La3Ni2O7 (Cmcm)

The starting structure is Materials Project mp-18926.

Method
VASP relaxed the atoms and the lattice in PBE+U, with PBE PAW potentials (O, Ni_pv, La), a 520 eV cutoff, Gaussian smearing of 0.05 eV, U = 6.2 eV on Ni d and 4×4×4 k-points along the computed cell's own vectors. r2SCAN was run once at that geometry, with no U, from the same starting spins. The spins are collinear and spin–orbit coupling is left out, so no moment has an orbital part. An atom's moment is the part within a sphere round it, so the atoms' moments needn't add up to the cell's. In a test, such moments on V to Ni lay typically 0.2 to 0.4 μB from measured ordered moments. In a test, a search of spin orders like the one below ended with antiparallel spins for three in four known antiferromagnets, and with parallel ones for seven in eight ferromagnets.

Computing times, on virtual CPUs of a shared server
Method | k-points | Work | Runs | Total CPU time
PBE+U (VASP) | 4×4×4 | 1 cell of 24 atoms, relaxed | 10 | 22 h
r2SCAN (VASP) | 4×4×4 | 1 cell of 24 atoms, fixed geometry | 1 | 5.5 h
A total includes any relaxation, mostly from another method's geometry, and further runs for band edges, spin states, other properties or references, whose cells and meshes can differ.

In a metal, r2SCAN tends to overstate moments. The PBE+U formation energy is against the pure elements, each relaxed by the same method but with no U on Ni. It includes the fitted corrections of Wang et al. (2021) that the Materials Project uses: −0.687 eV for each O and −2.541 eV for each Ni. In a test on known compounds, such values lay typically 0.05 eV per atom from measured enthalpies, and over 0.18 in one case of ten. It doesn't show whether the crystal is stable against other compounds.

Structure
The crystal is orthorhombic, Cmcm (No. 63), with a = 20.243 Å, b = 5.613 Å, c = 5.469 Å. These and the sites are of the conventional cell, and the computed one has 24 atoms.

Element | Site | Position | Spin moment in PBE+U (μB) | Spin moment in r2SCAN (μB)
O | 8e | 0.0853, 0, 0 | −0.04 | 0.02
O | 8e | 0.3883, 0, 0 | −0.04 | 0.03
O | 8g | 0.2953, 0.3082, 1/4 | 0.01 | 0.04
O | 4c | 0, 0.6740, 1/4 | −0.04 | 0.04
Ni | 8g | 0.4024, 0.2470, 1/4 | 1.59 | 1.36
La | 8g | 0.1801, 0.2363, 1/4 | 0.01 | 0.00
La | 4c | 0, 0.2487, 1/4 | 0.00 | 0.00

Results
Net spin moment of the 24-atom cell: PBE+U gives 6.00 μB, r2SCAN gives 6.00 μB
Formation energy: PBE+U gives −2.839 eV/atom
Volume: PBE+U gives 12.95 Å³ per atom

In PBE+U the state given has parallel spins, and no gap or one of under 0.1 eV. Its spins started with sizes of 3 μB on Ni. The crystal was first relaxed from a start with parallel spins, and two other patterns of signs were then tried at that geometry. The first state is the one given. The nearest other had antiparallel spins that cancel, and lay 38 meV per atom of Ni above it. An order that wasn't tried may lie lower. The relaxation kept the symmetry of the atoms and their starting spins. Any distortions of under 0.02 Å were then averaged out.

Experiment
The measured lattice constant a is 20.5185 Å (Ling et al., 2000), while PBE+U gives 20.243 Å. The measured lattice constant b is 5.4486 Å (Ling et al., 2000), while PBE+U gives 5.613 Å. The measured lattice constant c is 5.3928 Å (Ling et al., 2000), while PBE+U gives 5.469 Å. The measured ordered moment of Ni is 0.66 μB at 4 K (Plokhikh et al., 2025; it includes the orbital moment), while PBE+U gives 1.59 μB.